Relaxed structures: NiSi2

In NiSi2, every Si atom was replaced by Ti, Fe or Pt. Each began in the structure of NiSi2, and the atoms and the lattice relaxed within its symmetry.

NiTi2 (Fm-3m), relaxed in PBEsol (VASP):
{"group": "Fm-3m", "cell": {"a": 5.765}, "sites": [["Ni", "4a", 0, 0, 0], ["Ti", "8c", 0.25, 0.25, 0.25]]}

NiTi2 (Fm-3m), relaxed in r2SCAN (GPAW):
{"group": "Fm-3m", "cell": {"a": 5.817}, "sites": [["Ni", "4a", 0, 0, 0], ["Ti", "8c", 0.25, 0.25, 0.25]]}

NiFe2 (Fm-3m), spin-polarized, relaxed in PBE (GPAW):
{"group": "Fm-3m", "cell": {"a": 5.5}, "sites": [["Fe", "8c", 0.25, 0.25, 0.25], ["Ni", "4a", 0, 0, 0]]}

NiPt2 (Fm-3m), spin-polarized, relaxed in PBEsol (VASP):
{"group": "Fm-3m", "cell": {"a": 5.678}, "sites": [["Ni", "4a", 0, 0, 0], ["Pt", "8c", 0.25, 0.25, 0.25]]}

NiPt2 (Fm-3m), spin-polarized, relaxed in r2SCAN (GPAW):
{"group": "Fm-3m", "cell": {"a": 5.733}, "sites": [["Ni", "4a", 0, 0, 0], ["Pt", "8c", 0.25, 0.25, 0.25]]}
